Relaxed structures: Mn3NiN

A uniaxial stress strained Mn3NiN along [110]. Positive strain is tensile. The atoms and the rest of the lattice relaxed, so that the only stress is the imposed one.

Mn3NiN (P4/mmm), -1% uniaxial strain along [110], spin-polarized, relaxed in PBEsol (Quantum ESPRESSO) (doubtful):
{"group": "Cmmm", "cell": {"a": 5.168, "b": 5.243, "c": 3.736}, "sites": [["Mn", "2a", 0, 0, 0], ["Mn", "4f", 0.25, 0.25, 0.5], ["N", "2c", 0, 0.5, 0.5], ["Ni", "2b", 0, 0.5, 0]]}

Mn3NiN (P4/mmm), -0.5% uniaxial strain along [110], spin-polarized, relaxed in PBEsol (Quantum ESPRESSO) (doubtful):
{"group": "Cmmm", "cell": {"a": 5.195, "b": 5.232, "c": 3.732}, "sites": [["Mn", "2a", 0, 0, 0], ["Mn", "4f", 0.25, 0.25, 0.5], ["N", "2c", 0, 0.5, 0.5], ["Ni", "2b", 0, 0.5, 0]]}

Mn3NiN (P4/mmm), +0.5% uniaxial strain along [110], spin-polarized, relaxed in PBEsol (Quantum ESPRESSO) (doubtful):
{"group": "Cmmm", "cell": {"a": 5.21, "b": 5.247, "c": 3.725}, "sites": [["Mn", "2a", 0, 0, 0], ["Mn", "4f", 0.25, 0.25, 0.5], ["N", "2c", 0, 0.5, 0.5], ["Ni", "2b", 0, 0.5, 0]]}

Mn3NiN (P4/mmm), +1% uniaxial strain along [110], spin-polarized, relaxed in PBEsol (Quantum ESPRESSO) (doubtful):
{"group": "Cmmm", "cell": {"a": 5.199, "b": 5.273, "c": 3.721}, "sites": [["Mn", "2a", 0, 0, 0], ["Mn", "4f", 0.25, 0.25, 0.5], ["N", "2c", 0, 0.5, 0.5], ["Ni", "2b", 0, 0.5, 0]]}

Mn3NiN (P4/mmm), +1% uniaxial strain along [110], other dimensions held, spin-polarized, relaxed in PBEsol (Quantum ESPRESSO) (doubtful):
{"group": "Cmmm", "cell": {"a": 5.221, "b": 5.273, "c": 3.729}, "sites": [["Mn", "2a", 0, 0, 0], ["Mn", "4f", 0.25, 0.25, 0.5], ["N", "2c", 0, 0.5, 0.5], ["Ni", "2b", 0, 0.5, 0]]}
